Relaxed structures: HfO2

Biaxial strain was applied to HfO2 in the (001) plane. Positive strain is tensile. The atoms and the rest of the lattice relaxed, so that the only stress is the imposed one.

HfO2 (Pca21), -1.5% biaxial strain in the (001) plane, relaxed in PBEsol (VASP):
{"group": "Pca2_1", "cell": {"a": 5.127, "b": 4.923, "c": 5.072}, "sites": [["Hf", "4a", 0.0339, 0.2692, 0.2427], ["O", "4a", 0.1302, 0.0744, 0.8787], ["O", "4a", 0.2383, 0.5442, 0.4916]]}

HfO2 (Pca21), +1.5% biaxial strain in the (001) plane, relaxed in PBEsol (VASP):
{"group": "Pca2_1", "cell": {"a": 5.283, "b": 5.073, "c": 4.975}, "sites": [["Hf", "4a", 0.0329, 0.2664, 0.241], ["O", "4a", 0.1337, 0.0691, 0.8812], ["O", "4a", 0.2298, 0.5364, 0.4908]]}
